Relaxed structures: Ga6PN5

In Ga6PN5, a fraction x of the Ga atoms was replaced by Al. Every composition used one cell of 12 atoms with 6 of these sites, and the atoms and the lattice relaxed.

Ga6PN5 (Cm), relaxed in PBEsol (VASP):
{"group": "Cm", "cell": {"a": 5.695, "b": 9.896, "c": 5.685, "beta": 109.22}, "sites": [["Ga", "2a", 0.0378, 0, 0.0113], ["Ga", "2a", 0.4926, 0, 0.462], ["Ga", "4b", 0.0006, 0.165, 0.5029], ["Ga", "4b", 0.4844, 0.1884, 0.0096], ["N", "2a", 0.1269, 0, 0.3758], ["N", "4b", 0.1248, 0.165, 0.8743], ["N", "4b", 0.1249, 0.3264, 0.3747], ["P", "2a", 0.1234, 0.5, 0.878]]}

Al6PN5 (Cm), relaxed in PBEsol (VASP):
{"group": "Cm", "cell": {"a": 5.559, "b": 9.704, "c": 5.544, "beta": 108.79}, "sites": [["Al", "2a", 0.0068, 0.5, 0.5457], ["Al", "2a", 0.4548, 0.5, 0.988], ["Al", "4b", 0.0209, 0.3067, 0.9878], ["Al", "4b", 0.4985, 0.3353, 0.4964], ["N", "2a", 0.3709, 0.5, 0.6255], ["N", "4b", 0.3741, 0.175, 0.6252], ["N", "4b", 0.3763, 0.335, 0.1264], ["P", "2a", 0.378, 0, 0.1195]]}
